Relaxed structures: Hf2ZrTiN4

A uniaxial stress strained Hf2ZrTiN4 along [100]. Positive strain is tensile. Indices refer to the conventional cell of the ordered crystal (C2/m). The atoms and the rest of the lattice relaxed, so that the only stress is the imposed one.

Hf2ZrTiN4 (C2/m), -2% uniaxial strain along [100], relaxed in r2SCAN (VASP):
{"group": "C2/m", "cell": {"a": 10.279, "b": 3.191, "c": 5.512, "beta": 99.83}, "sites": [["Hf", "4i", 0.2481, 0.5, 0.7444], ["N", "4i", 0.1248, 0.5, 0.3806], ["N", "4i", 0.1288, 0, 0.8706], ["Ti", "2c", 0, 0, 0.5], ["Zr", "2b", 0, 0.5, 0]]}

Hf2ZrTiN4 (C2/m), -2% uniaxial strain along [100], relaxed in PBEsol (GPAW):
{"group": "C2/m", "cell": {"a": 10.218, "b": 3.179, "c": 5.483, "beta": 99.85}, "sites": [["Hf", "4i", 0.249, 0.5, 0.7454], ["N", "4i", 0.1224, 0.5, 0.3804], ["N", "4i", 0.1262, 0, 0.8689], ["Ti", "2c", 0, 0, 0.5], ["Zr", "2b", 0, 0.5, 0]]}

Hf2ZrTiN4 (C2/m), -1% uniaxial strain along [100], relaxed in r2SCAN (VASP):
{"group": "C2/m", "cell": {"a": 10.384, "b": 3.181, "c": 5.5, "beta": 99.88}, "sites": [["Hf", "4i", 0.2481, 0.5, 0.7447], ["N", "4i", 0.1251, 0.5, 0.3805], ["N", "4i", 0.1289, 0, 0.8708], ["Ti", "2c", 0, 0, 0.5], ["Zr", "2b", 0, 0.5, 0]]}

Hf2ZrTiN4 (C2/m), -1% uniaxial strain along [100], relaxed in PBEsol (GPAW):
{"group": "C2/m", "cell": {"a": 10.323, "b": 3.167, "c": 5.47, "beta": 99.89}, "sites": [["Hf", "4i", 0.249, 0.5, 0.7456], ["N", "4i", 0.1225, 0.5, 0.3803], ["N", "4i", 0.1263, 0, 0.869], ["Ti", "2c", 0, 0, 0.5], ["Zr", "2b", 0, 0.5, 0]]}

Hf2ZrTiN4 (C2/m), +1% uniaxial strain along [100], relaxed in r2SCAN (VASP):
{"group": "C2/m", "cell": {"a": 10.594, "b": 3.16, "c": 5.479, "beta": 100.02}, "sites": [["Hf", "4i", 0.248, 0.5, 0.7453], ["N", "4i", 0.1256, 0.5, 0.3803], ["N", "4i", 0.1293, 0, 0.8712], ["Ti", "2c", 0, 0, 0.5], ["Zr", "2b", 0, 0.5, 0]]}

Hf2ZrTiN4 (C2/m), +1% uniaxial strain along [100], relaxed in PBEsol (GPAW):
{"group": "C2/m", "cell": {"a": 10.531, "b": 3.145, "c": 5.449, "beta": 100.03}, "sites": [["Hf", "4i", 0.2489, 0.5, 0.7461], ["N", "4i", 0.1227, 0.5, 0.3802], ["N", "4i", 0.1263, 0, 0.8693], ["Ti", "2c", 0, 0, 0.5], ["Zr", "2b", 0, 0.5, 0]]}

Hf2ZrTiN4 (C2/m), +2% uniaxial strain along [100], relaxed in r2SCAN (VASP):
{"group": "C2/m", "cell": {"a": 10.699, "b": 3.151, "c": 5.47, "beta": 100.11}, "sites": [["Hf", "4i", 0.2479, 0.5, 0.7455], ["N", "4i", 0.1259, 0.5, 0.3801], ["N", "4i", 0.1295, 0, 0.8713], ["Ti", "2c", 0, 0, 0.5], ["Zr", "2b", 0, 0.5, 0]]}

Hf2ZrTiN4 (C2/m), +2% uniaxial strain along [100], relaxed in PBEsol (GPAW):
{"group": "C2/m", "cell": {"a": 10.635, "b": 3.135, "c": 5.439, "beta": 100.11}, "sites": [["Hf", "4i", 0.2488, 0.5, 0.7464], ["N", "4i", 0.1228, 0.5, 0.3801], ["N", "4i", 0.1264, 0, 0.8694], ["Ti", "2c", 0, 0, 0.5], ["Zr", "2b", 0, 0.5, 0]]}

Hf2ZrTiN4 (C2/m), +2% uniaxial strain along [100], other dimensions held, relaxed in r2SCAN (VASP):
{"group": "C2/m", "cell": {"a": 10.699, "b": 3.171, "c": 5.493, "beta": 100.14}, "sites": [["Hf", "4i", 0.2476, 0.5, 0.7453], ["N", "4i", 0.1262, 0.5, 0.3799], ["N", "4i", 0.1296, 0, 0.8716], ["Ti", "2c", 0, 0, 0.5], ["Zr", "2b", 0, 0.5, 0]]}

Hf2ZrTiN4 (C2/m), +2% uniaxial strain along [100], other dimensions held, relaxed in PBEsol (GPAW):
{"group": "C2/m", "cell": {"a": 10.635, "b": 3.156, "c": 5.462, "beta": 100.15}, "sites": [["Hf", "4i", 0.2486, 0.5, 0.7462], ["N", "4i", 0.1232, 0.5, 0.3798], ["N", "4i", 0.1265, 0, 0.8696], ["Ti", "2c", 0, 0, 0.5], ["Zr", "2b", 0, 0.5, 0]]}
